NaMnSi2O6 (C2/c)

The starting structure is Materials Project mp-19349.

Method
VASP relaxed the atoms and the lattice in PBE+U, with PBE PAW potentials (O, Na_pv, Si, Mn_pv), a 520 eV cutoff, Gaussian smearing of 0.05 eV, U = 3.9 eV on Mn d and 4×4×4 k-points along the computed cell's own vectors. r2SCAN was run once at that geometry, with no U, from the same starting spins. The spins are collinear and spin–orbit coupling is left out, so no moment has an orbital part. An atom's moment is the part within a sphere round it, so the atoms' moments needn't add up to the cell's. In a test, such moments on V to Ni lay typically 0.2 to 0.4 μB from measured ordered moments. In a test, a search of spin orders like the one below ended with antiparallel spins for three in four known antiferromagnets, and with parallel ones for seven in eight ferromagnets.

Computing times, on virtual CPUs of a shared server
Method | k-points | Work | Runs | Total CPU time
PBE+U (VASP) | 4×4×4 | 1 cell of 20 atoms, relaxed | 3 | 28 min
r2SCAN (VASP) | 4×4×4 | 1 cell of 20 atoms, fixed geometry | 1 | 22 min
A total includes any relaxation, mostly from another method's geometry, and further runs for band edges, spin states, other properties or references, whose cells and meshes can differ.

The PBE+U formation energy is against the pure elements, each relaxed by the same method but with no U on Mn. It includes the fitted corrections of Wang et al. (2021) that the Materials Project uses: −0.687 eV for each O and −1.668 eV for each Mn. In a test on known compounds, such values lay typically 0.05 eV per atom from measured enthalpies, and over 0.18 in one case of ten. It doesn't show whether the crystal is stable against other compounds.

Structure
The crystal is monoclinic (C2/c). Its 20-atom cell in fractional coordinates:
a, b, c = 6.514, 6.514, 5.435 Å; α, β, γ = 101.25°, 101.25°, 84.32°
O 0.6516 0.6376 0.4803
O 0.3624 0.3484 0.0197
O 0.3484 0.3624 0.5197
O 0.6376 0.6516 0.9803
O 0.8969 0.3812 0.1966
O 0.6188 0.1031 0.3034
O 0.1031 0.6188 0.8034
O 0.3812 0.8969 0.6966
O 0.8059 0.9582 0.8383
O 0.0418 0.1941 0.6617
O 0.1941 0.0418 0.1617
O 0.9582 0.8059 0.3383
Na 0.297 0.703 0.25
Na 0.703 0.297 0.75
Si 0.7941 0.6184 0.2538
Si 0.6184 0.7941 0.7538
Si 0.3816 0.2059 0.2462
Si 0.2059 0.3816 0.7462
Mn 0.9047 0.0953 0.25
Mn 0.0953 0.9047 0.75

Spin moments in μB, in the same order of atoms:
PBE+U: 0.00 0.00 0.00 0.00 −0.01 −0.01 −0.01 −0.01 0.01 0.01 0.01 0.01 0.00 0.00 0.01 0.01 0.01 0.01 3.86 3.86
r2SCAN: 0.00 0.00 0.00 0.00 0.01 0.01 0.01 0.01 0.03 0.03 0.03 0.03 0.00 0.00 0.01 0.01 0.01 0.01 3.75 3.75

Results
Net spin moment of the 20-atom cell: PBE+U gives 8.00 μB, r2SCAN gives 7.99 μB
Formation energy: PBE+U gives −2.789 eV/atom
Volume: PBE+U gives 11.07 Å³ per atom

In PBE+U the state given has parallel spins, and a gap at the computed k-points. Its spins started with sizes of 5 μB on Mn. The crystal was first relaxed from a start with parallel spins, and one other pattern of signs was then tried at that geometry. The first state is the one given. The other had antiparallel spins that cancel, and lay 4 meV per atom of Mn above it. So small a difference leaves the true order open. The relaxation kept the symmetry of the atoms and their starting spins. Any distortions of under 0.02 Å were then averaged out.